Relaxed structures: Hf2TiTe6

Biaxial strain was applied to Hf2TiTe6 in the (100) plane. Positive strain is tensile. Indices refer to the conventional cell of the ordered crystal (C2/m). The atoms and the rest of the lattice relaxed, so that the only stress is the imposed one.

Hf2TiTe6 (C2/m), relaxed in r2SCAN+D3(BJ) (VASP):
{"group": "C2/m", "cell": {"a": 17.822, "b": 3.898, "c": 8.278, "beta": 107.8}, "sites": [["Hf", "4i", 0.1653, 0.5, 0.3312], ["Te", "4i", 0.0022, 0.5, 0.7592], ["Te", "4i", 0.1641, 0, 0.0777], ["Te", "4i", 0.1652, 0, 0.5859], ["Ti", "2a", 0, 0, 0]]}

Hf2TiTe6 (C2/m), -2% biaxial strain in the (100) plane, relaxed in r2SCAN+D3(BJ) (VASP):
{"group": "C2/m", "cell": {"a": 18.09, "b": 3.82, "c": 8.111, "beta": 107.52}, "sites": [["Hf", "4i", 0.1653, 0.5, 0.3312], ["Te", "4i", 0.0006, 0.5, 0.2498], ["Te", "4i", 0.1612, 0, 0.0685], ["Te", "4i", 0.1682, 0, 0.5949], ["Ti", "2a", 0, 0, 0]]}

Hf2TiTe6 (C2/m), -2% biaxial strain in the (100) plane, relaxed in rev-vdW-DF2 (VASP):
{"group": "C2/m", "cell": {"a": 17.986, "b": 3.782, "c": 8.09, "beta": 108.02}, "sites": [["Hf", "4i", 0.1657, 0.5, 0.3309], ["Te", "4i", 0.0007, 0.5, 0.7476], ["Te", "4i", 0.1623, 0, 0.0643], ["Te", "4i", 0.1664, 0, 0.5972], ["Ti", "2a", 0, 0, 0]]}

Hf2TiTe6 (C2/m), -1% biaxial strain in the (100) plane, relaxed in r2SCAN+D3(BJ) (VASP):
{"group": "C2/m", "cell": {"a": 17.967, "b": 3.859, "c": 8.195, "beta": 107.68}, "sites": [["Hf", "4i", 0.1653, 0.5, 0.3312], ["Te", "4i", 0.0007, 0.5, 0.7546], ["Te", "4i", 0.1625, 0, 0.073], ["Te", "4i", 0.1668, 0, 0.5905], ["Ti", "2a", 0, 0, 0]]}

Hf2TiTe6 (C2/m), -1% biaxial strain in the (100) plane, relaxed in rev-vdW-DF2 (VASP):
{"group": "C2/m", "cell": {"a": 17.872, "b": 3.821, "c": 8.174, "beta": 108.24}, "sites": [["Hf", "4i", 0.1655, 0.5, 0.3309], ["Te", "4i", 0.002, 0.5, 0.7521], ["Te", "4i", 0.1637, 0, 0.0691], ["Te", "4i", 0.1651, 0, 0.593], ["Ti", "2a", 0, 0, 0]]}

Hf2TiTe6 (C2/m), +1% biaxial strain in the (100) plane, relaxed in r2SCAN+D3(BJ) (VASP):
{"group": "C2/m", "cell": {"a": 17.647, "b": 3.937, "c": 8.361, "beta": 107.87}, "sites": [["Hf", "4i", 0.1652, 0.5, 0.3312], ["Te", "4i", 0.0039, 0.5, 0.7639], ["Te", "4i", 0.1634, 0, 0.5811], ["Te", "4i", 0.1659, 0, 0.0825], ["Ti", "2a", 0, 0, 0]]}

Hf2TiTe6 (C2/m), +1% biaxial strain in the (100) plane, relaxed in rev-vdW-DF2 (VASP):
{"group": "C2/m", "cell": {"a": 17.542, "b": 3.898, "c": 8.339, "beta": 108.43}, "sites": [["Hf", "4i", 0.1653, 0.5, 0.331], ["Te", "4i", 0.0056, 0.5, 0.7618], ["Te", "4i", 0.1616, 0, 0.5835], ["Te", "4i", 0.1673, 0, 0.0793], ["Ti", "2a", 0, 0, 0]]}

Hf2TiTe6 (C2/m), +2% biaxial strain in the (100) plane, relaxed in r2SCAN+D3(BJ) (VASP):
{"group": "C2/m", "cell": {"a": 17.433, "b": 3.976, "c": 8.441, "beta": 107.9}, "sites": [["Hf", "4i", 0.1652, 0.5, 0.3313], ["Te", "4i", 0.006, 0.5, 0.7689], ["Te", "4i", 0.1612, 0, 0.5762], ["Te", "4i", 0.1679, 0, 0.0876], ["Ti", "2a", 0, 0, 0]]}

Hf2TiTe6 (C2/m), +2% biaxial strain in the (100) plane, relaxed in rev-vdW-DF2 (VASP):
{"group": "C2/m", "cell": {"a": 17.301, "b": 3.936, "c": 8.418, "beta": 108.35}, "sites": [["Hf", "4i", 0.1652, 0.5, 0.3311], ["Te", "4i", 0.0079, 0.5, 0.7672], ["Te", "4i", 0.1592, 0, 0.5783], ["Te", "4i", 0.1697, 0, 0.0849], ["Ti", "2a", 0, 0, 0]]}

Hf2TiTe6 (C2/m), +2% biaxial strain in the (100) plane, other dimensions held, relaxed in r2SCAN+D3(BJ) (VASP):
{"group": "C2/m", "cell": {"a": 17.852, "b": 3.976, "c": 8.444, "beta": 108.14}, "sites": [["Hf", "4i", 0.1652, 0.5, 0.3314], ["Te", "4i", 0.0028, 0.5, 0.7661], ["Te", "4i", 0.1646, 0, 0.5789], ["Te", "4i", 0.1647, 0, 0.085], ["Ti", "2a", 0, 0, 0]]}

Hf2TiTe6 (C2/m), +2% biaxial strain in the (100) plane, other dimensions held, relaxed in rev-vdW-DF2 (VASP):
{"group": "C2/m", "cell": {"a": 17.762, "b": 3.936, "c": 8.421, "beta": 108.73}, "sites": [["Hf", "4i", 0.1652, 0.5, 0.3311], ["Te", "4i", 0.0043, 0.5, 0.764], ["Te", "4i", 0.1631, 0, 0.5814], ["Te", "4i", 0.166, 0, 0.0818], ["Ti", "2a", 0, 0, 0]]}
